Relaxed structures: CaCuF6

In CaCuF6, every F atom was replaced by Cl or Br. Each began in the structure of CaCuF6, and the atoms and the lattice relaxed within its symmetry.

CaCuF6 (R-3), spin-polarized, relaxed in PBEsol (VASP):
{"group": "R-3", "cell": {"a": 5.026, "c": 14.178}, "sites": [["Ca", "3a", 0, 0, 0], ["Cu", "3b", 0, 0, 0.5], ["F", "18f", 0.0248, 0.3859, 0.091]]}
